Relaxed structures: ZnS

In ZnS, one Zn atom in 16 (site 1 of 2) was replaced by Al, Ag or Sb. All runs used one cell of 32 atoms, in which the atoms and the lattice relaxed.

Al substituting for Zn (site 1 of 2) in ZnS (P63mc), 1 in 16, spin-polarized, relaxed in PBE (VASP):
{"group": "P3m1", "cell": {"a": 7.738, "c": 12.639}, "sites": [["Al", "1a", 0, 0, 0.749], ["S", "1a", 0, 0, 0.9322], ["S", "1b", "1/3", "2/3", 0.4399], ["S", "1c", "2/3", "1/3", 0.1885], ["S", "1c", "2/3", "1/3", 0.686], ["S", "3d", 0.1634, 0.3268, 0.689], ["S", "3d", 0.1664, 0.3328, 0.1868], ["S", "3d", 0.3335, 0.1667, 0.4373], ["S", "3d", 0.5007, 0.0014, 0.9384], ["Zn", "1b", "1/3", "2/3", 0.2505], ["Zn", "1c", "2/3", "1/3", 0.0025], ["Zn", "1c", "2/3", "1/3", 0.4981], ["Zn", "3d", 0.1656, 0.3312, 0.4974], ["Zn", "3d", 0.1685, 0.3371, 0.0004], ["Zn", "3d", 0.3331, 0.1666, 0.2494], ["Zn", "3d", 0.5028, 0.0056, 0.7524]]}

Ag substituting for Zn (site 1 of 2) in ZnS (P63mc), 1 in 16, relaxed in PBE (VASP):
{"group": "P3m1", "cell": {"a": 7.703, "c": 12.688}, "sites": [["Ag", "1a", 0, 0, 0.7511], ["S", "1a", 0, 0, 0.9477], ["S", "1b", "1/3", "2/3", 0.4342], ["S", "1c", "2/3", "1/3", 0.1864], ["S", "1c", "2/3", "1/3", 0.6879], ["S", "3d", 0.001, 0.5005, 0.9375], ["S", "3d", 0.1671, 0.3341, 0.1887], ["S", "3d", 0.1735, 0.3469, 0.6825], ["S", "3d", 0.3338, 0.1669, 0.4373], ["Zn", "1b", "1/3", "2/3", 0.2494], ["Zn", "1c", "2/3", "1/3", 0.5008], ["Zn", "1c", "2/3", "1/3", 0.9994], ["Zn", "3d", 0.0009, 0.5004, 0.7509], ["Zn", "3d", 0.1664, 0.3329, 0.0024], ["Zn", "3d", 0.1678, 0.3356, 0.4982], ["Zn", "3d", 0.3339, 0.167, 0.2502]]}

Sb substituting for Zn (site 1 of 2) in ZnS (P63mc), 1 in 16, spin-polarized, relaxed in PBE (VASP):
{"group": "P3m1", "cell": {"a": 7.735, "c": 12.878}, "sites": [["S", "1a", 0, 0, 0.9847], ["S", "1b", "1/3", "2/3", 0.4332], ["S", "1c", "2/3", "1/3", 0.1827], ["S", "1c", "2/3", "1/3", 0.6855], ["S", "3d", 0.0015, 0.5007, 0.9341], ["S", "3d", 0.1692, 0.3384, 0.191], ["S", "3d", 0.1767, 0.3534, 0.6748], ["S", "3d", 0.3353, 0.1676, 0.4338], ["Sb", "1a", 0, 0, 0.7788], ["Zn", "1b", "1/3", "2/3", 0.2533], ["Zn", "1c", "2/3", "1/3", 0.4994], ["Zn", "1c", "2/3", "1/3", 0.9976], ["Zn", "3d", 0.0008, 0.5004, 0.7467], ["Zn", "3d", 0.1673, 0.3347, 0.4918], ["Zn", "3d", 0.1738, 0.3475, 0.0076], ["Zn", "3d", 0.3351, 0.1676, 0.2485]]}
